Relaxed structures: In3Ga4AlAs8

One point defect at a time was put into In3Ga4AlAs8: In vacancy (site 1 of 3); In vacancy (site 2 of 3); In interstitial. The perfect cell has 32 atoms. Its lattice was held, and the atoms relaxed.

In3Ga4AlAs8 (Cm), relaxed in r2SCAN:
{"group": "Cm", "cell": {"a": 27.051, "b": 4.121, "c": 7.154, "beta": 95.29}, "sites": [["Al", "2a", 0.4992, 0.5, 0.0031], ["As", "2a", 0.027, 0.5, 0.8553], ["As", "2a", 0.0339, 0, 0.3326], ["As", "2a", 0.1548, 0.5, 0.232], ["As", "2a", 0.1597, 0, 0.7059], ["As", "2a", 0.2834, 0.5, 0.6098], ["As", "2a", 0.2841, 0, 0.0773], ["As", "2a", 0.3999, 0, 0.4653], ["As", "2a", 0.4072, 0.5, 0.9717], ["Ga", "2a", 0.1254, 0, 0.376], ["Ga", "2a", 0.2514, 0, 0.7472], ["Ga", "2a", 0.3745, 0.5, 0.631], ["Ga", "2a", 0.3751, 0, 0.1194], ["In", "2a", 0.1246, 0.5, 0.8744], ["In", "2a", 0.2521, 0.5, 0.2527], ["In", "2a", 0.4975, 0, 0.4965]]}

In3Ga4AlAs8 (Cm), relaxed in PBEsol:
{"group": "Cm", "cell": {"a": 26.981, "b": 4.115, "c": 7.134, "beta": 95.22}, "sites": [["Al", "2a", 0.4993, 0.5, 0.0029], ["As", "2a", 0.0271, 0.5, 0.8544], ["As", "2a", 0.034, 0, 0.333], ["As", "2a", 0.1548, 0.5, 0.232], ["As", "2a", 0.1597, 0, 0.7063], ["As", "2a", 0.2834, 0.5, 0.61], ["As", "2a", 0.284, 0, 0.0777], ["As", "2a", 0.3997, 0, 0.4651], ["As", "2a", 0.4071, 0.5, 0.9717], ["Ga", "2a", 0.1255, 0, 0.3762], ["Ga", "2a", 0.2513, 0, 0.7472], ["Ga", "2a", 0.3747, 0.5, 0.6311], ["Ga", "2a", 0.3751, 0, 0.1192], ["In", "2a", 0.1246, 0.5, 0.8744], ["In", "2a", 0.2521, 0.5, 0.2531], ["In", "2a", 0.4973, 0, 0.4958]]}

A neutral In vacancy (site 1 of 3) in In3Ga4AlAs8 (Cm), 32-atom cell, relaxed in r2SCAN:
31
Lattice="0 8.2416 0 0.6441 4.1208 -7.125 -13.5255 -2.0604 0.0286" pbc="T T T"
As -10.381 6.198 -6.933
As -10.377 10.287 -6.935
In -2.793 10.297 -6.186
In -2.696 6.187 -6.134
As -0.073 6.179 -6.001
As -0.169 10.302 -6.035
Ga -6.315 4.127 -5.311
Ga -6.361 8.24 -5.336
As -3.855 4.127 -4.975
As -3.885 8.233 -4.982
Ga -9.785 2.1 -4.488
Ga -9.795 6.14 -4.489
As -7.297 2.07 -4.326
As -7.312 6.173 -4.328
In -13.194 -0.007 -3.419
As -10.772 4.117 -3.411
As -10.541 8.241 -3.324
Ga -3.069 4.144 -2.626
Ga -3.071 8.227 -2.633
As -0.627 4.322 -2.409
As -0.627 8.02 -2.42
In -6.593 2.064 -1.798
In -6.658 6.185 -1.795
As -3.966 2.064 -1.585
As -4.043 6.184 -1.609
Ga -10.149 4.12 -0.973
Ga -10.088 0.004 -0.867
As -7.681 4.112 -0.584
As -7.635 0.014 -0.541
Al -13.502 2.075 0.009
Al -13.503 6.167 0

A neutral In vacancy (site 1 of 3) in In3Ga4AlAs8 (Cm), 32-atom cell, relaxed in PBEsol:
31
Lattice="0 8.2296 0 0.638 4.1148 -7.1054 -13.4903 -2.0574 0.02" pbc="T T T"
As -10.374 6.188 -6.917
As -10.367 10.273 -6.919
In -2.784 10.276 -6.172
In -2.656 6.178 -6.128
As -0.165 10.285 -6.025
As -0.048 6.17 -5.847
Ga -6.296 4.121 -5.297
Ga -6.357 8.225 -5.322
As -3.838 4.127 -4.974
As -3.879 8.209 -4.98
Ga -9.785 2.116 -4.468
Ga -9.804 6.112 -4.47
As -7.291 2.071 -4.315
As -7.315 6.158 -4.32
In -13.178 -0.003 -3.409
As -10.85 4.109 -3.405
As -10.524 8.23 -3.323
Ga -3.022 4.147 -2.633
Ga -3.03 8.207 -2.64
As -0.575 4.389 -2.45
As -0.583 7.948 -2.456
In -6.549 2.065 -1.796
In -6.638 6.174 -1.793
As -3.92 2.063 -1.597
As -4.027 6.173 -1.616
Ga -10.14 4.113 -0.985
Ga -10.07 0.005 -0.867
As -7.613 0.02 -0.551
As -7.67 4.102 -0.594
Al -0.006 0.02 -0.033
Al -0.007 4.093 -0.028

A neutral In vacancy (site 2 of 3) in In3Ga4AlAs8 (Cm), 32-atom cell, relaxed in r2SCAN:
31
Lattice="0 8.2416 0 0.6441 4.1208 -7.125 -13.5255 -2.0604 0.0286" pbc="T T T"
As -10.393 6.192 -6.89
As -10.416 10.293 -6.896
As -0.454 10.297 -6.281
In -2.862 6.176 -6.116
As -0.203 6.181 -6.134
Ga -6.261 4.117 -5.264
Ga -6.252 8.255 -5.254
As -3.811 3.904 -5.052
As -3.806 8.439 -5.041
Ga -9.738 2.061 -4.475
Ga -9.688 6.187 -4.468
As -7.284 2.061 -4.294
As -7.215 6.187 -4.247
In 0.293 10.301 -3.767
In -13.156 4.122 -3.553
As -10.521 4.127 -3.292
As -10.577 8.238 -3.333
Ga -3.153 4.117 -2.673
Ga -3.148 8.248 -2.664
As -0.688 4.083 -2.426
As -0.689 8.278 -2.425
In -6.638 2.057 -1.752
In -6.513 6.187 -1.68
As -4.019 2.06 -1.579
As -3.875 6.18 -1.481
Ga -10.111 -0.003 -0.851
Ga -10.061 4.128 -0.828
As -7.654 -0.007 -0.497
As -7.62 4.127 -0.485
Al -0.018 4.154 -0.055
Al -0.032 8.209 -0.057

A neutral In vacancy (site 2 of 3) in In3Ga4AlAs8 (Cm), 32-atom cell, relaxed in PBEsol:
31
Lattice="0 8.2296 0 0.638 4.1148 -7.1054 -13.4903 -2.0574 0.02" pbc="T T T"
As -10.375 6.188 -6.875
As -10.404 10.273 -6.882
As -0.574 10.283 -6.259
In -2.876 6.169 -6.09
As -0.219 6.174 -6.118
Ga -6.214 4.104 -5.26
Ga -6.201 8.248 -5.25
As -3.763 3.84 -5.078
As -3.753 8.492 -5.07
Ga -9.714 2.057 -4.47
Ga -9.646 6.179 -4.461
As -7.259 2.055 -4.294
As -7.169 6.178 -4.251
In 0.288 10.287 -3.769
In -13.126 4.118 -3.549
As -10.494 4.124 -3.292
As -10.556 8.224 -3.334
Ga -3.171 4.138 -2.675
Ga -3.167 8.205 -2.669
As -0.699 4.077 -2.419
As -0.701 8.269 -2.418
In -6.613 2.049 -1.751
In -6.468 6.178 -1.686
As -4 2.054 -1.582
As -3.844 6.171 -1.379
Ga -10.098 -0.004 -0.853
Ga -10.033 4.123 -0.831
As -7.639 -0.017 -0.507
As -7.592 4.124 -0.496
Al -0.034 4.173 -0.037
Al -0.053 8.174 -0.039

A neutral In interstitial in In3Ga4AlAs8 (Cm), 32-atom cell, relaxed in r2SCAN:
33
Lattice="0 8.2416 0 0.6441 4.1208 -7.125 -13.5255 -2.0604 0.0286" pbc="T T T"
Al -12.829 6.148 -7.058
Al -12.87 10.252 -7.071
As -10.433 10.237 -6.864
As -10.393 6.136 -6.845
In -2.861 6.131 -6.264
In -2.843 10.275 -6.176
As -0.167 6.15 -6.079
As -0.226 10.259 -6.078
Ga -6.421 4.054 -5.315
Ga -6.347 8.197 -5.29
As -3.99 4.065 -5.076
As -3.915 8.215 -5.026
Ga -9.753 1.969 -4.471
Ga -9.696 6.162 -4.46
As -7.318 1.992 -4.326
As -7.266 6.14 -4.32
Ga -2.038 6.092 -3.642
In -12.857 4.124 -3.469
In -13.106 8.19 -3.524
As -10.517 8.177 -3.266
As -10.319 4.075 -3.25
Ga -3.226 8.176 -2.641
In -3.278 3.869 -2.55
As -0.58 4.067 -2.307
As -0.697 8.237 -2.315
In -6.905 1.976 -1.769
In -6.761 6.139 -1.77
As -4.305 1.78 -1.553
As -4.161 6.156 -1.543
Ga -10.187 -0.066 -0.798
Ga -10.095 4.069 -0.76
As -7.78 -0.087 -0.506
As -7.674 4.08 -0.491

A neutral In interstitial in In3Ga4AlAs8 (Cm), 32-atom cell, relaxed in PBEsol:
33
Lattice="0 8.2296 0 0.638 4.1148 -7.1054 -13.4903 -2.0574 0.02" pbc="T T T"
Al 0.632 12.303 -7.067
Al -12.811 6.144 -7.03
As -10.422 10.226 -6.854
As -10.373 6.128 -6.829
In -2.866 6.132 -6.335
In -2.841 10.276 -6.149
As -0.187 6.145 -6.026
As -0.235 10.25 -6.048
Ga -6.39 4.059 -5.298
Ga -6.31 8.181 -5.269
As -3.959 4.093 -5.053
As -3.877 8.187 -5.027
Ga -9.733 1.962 -4.474
Ga -9.679 6.152 -4.451
As -7.296 1.993 -4.332
As -7.251 6.136 -4.31
Ga -2.059 6.031 -3.704
In -13.072 8.181 -3.511
In -12.819 4.122 -3.424
As -10.488 8.167 -3.259
As -10.272 4.063 -3.242
Ga -3.184 8.132 -2.649
In -3.271 3.85 -2.512
As -0.581 4.065 -2.296
As -0.691 8.219 -2.309
In -6.932 1.989 -1.775
In -6.735 6.141 -1.77
As -4.336 1.739 -1.612
As -4.143 6.143 -1.535
Ga -10.162 -0.064 -0.796
Ga -10.075 4.067 -0.756
As -7.757 -0.083 -0.504
As -7.652 4.093 -0.484
